Relaxed structures: MgO

One point defect at a time was put into MgO: O vacancy; Mg vacancy; Mg interstitial. The perfect cell has 32 atoms. Its lattice was held, and the atoms relaxed.

A neutral Mg interstitial in MgO (P63/mmc), 32-atom cell, relaxed in PBE (VASP):
{"group": "P-3m1", "cell": {"a": 7.034, "c": 8.461}, "sites": [["Mg", "1a", 0, 0, 0], ["Mg", "2d", "1/3", "2/3", 0.1241], ["Mg", "2d", "1/3", "2/3", 0.6065], ["Mg", "6i", 0.1649, 0.3297, 0.3741], ["Mg", "6i", 0.1786, 0.3572, 0.8587], ["O", "2d", "1/3", "2/3", 0.363], ["O", "2d", "1/3", "2/3", 0.8803], ["O", "6i", 0.1521, 0.3042, 0.1227], ["O", "6i", 0.1694, 0.3387, 0.6196]]}
